Monoclinic SnPd2SbBi2 from first principles

This crystal was modelled from InAu2SbBi2 (R3m; itself made from AuIn2 by substitution) by replacing In by Sn, then replacing Au by Pd.

How was it computed?
PBEsol: plane-wave DFT (our DFT code), gave the structure
PET-MAD-S 1.6: machine-learned potential, relaxed for itself
BEEF-vdW: plane-wave DFT (VASP), relaxed for itself

Computing times, on virtual CPUs of a shared AMD EPYC server
Method | k-points | One run
PBEsol (our DFT code) | 9×9×4 | 87 s on 1 CPU
BEEF-vdW (VASP) | 9×9×4 | not given
PET-MAD-S 1.6 | n/a | under 1 s on 1 CPU
One run is the wall time to compute the 6-atom cell from scratch, at fixed geometry with those k-points, plus any analysis of its bands, orbitals and charges, which differs between methods.

The relaxed crystal lies within 0.1 Å of the higher symmetry R3m. In a test of crystals so near a higher symmetry, about one in twenty had stopped over 1 meV per atom short of its minimum. BEEF-vdW is a GGA with nonlocal correlation for dispersion forces, fitted with surface chemistry in mind. The density of states is a broadened average over interpolated bands, and can be 20% or more from the value at the Fermi level itself. A review of the runs doubts the bulk modulus, shear modulus and formation energy from PET-MAD-S 1.6, as this method may have relaxed the cell to another structure than the given one.

What does the calculation predict?
Property | PBEsol | PET-MAD-S 1.6 | BEEF-vdW
Formation energy (eV/atom) | −0.302 | −0.233 | −0.241
Volume per atom (Å³) | 24.24 | 25.66 | 26.15
Bulk modulus (GPa) | 90 | 57 | n/a
Density of states at E_F (states/eV per atom) | 0.47 | n/a | 0.52
Shear modulus (GPa) | 21 | 13 | n/a

It has no band gap in PBEsol. With 12×12×5 k-points in place of 9×9×4, PBEsol gives a density of states at E_F of 0.43 states/eV per atom. r2SCAN in our DFT code has no result, as it relaxes the parent to another structure.

What is known of its stability?
At 0 K, PBEsol finds no imaginary vibration at the zone centre.

Where are the atoms?
data_SnPd2SbBi2
_symmetry_space_group_name_H-M 'Cm'
_symmetry_Int_Tables_number 8
_cell_length_a 8.1
_cell_length_b 4.633
_cell_length_c 8.186
_cell_angle_alpha 90
_cell_angle_beta 108.7
_cell_angle_gamma 90
loop_
_atom_site_label
_atom_site_fract_x
_atom_site_fract_y
_atom_site_fract_z
Sn1 0.1259 0 0.3714
Sb1 0.3752 0 0.1314
Pd1 0.0038 0 0.0141
Pd2 0.4963 0 0.4859
Bi1 0.8727 0 0.6219
Bi2 0.6261 0 0.8753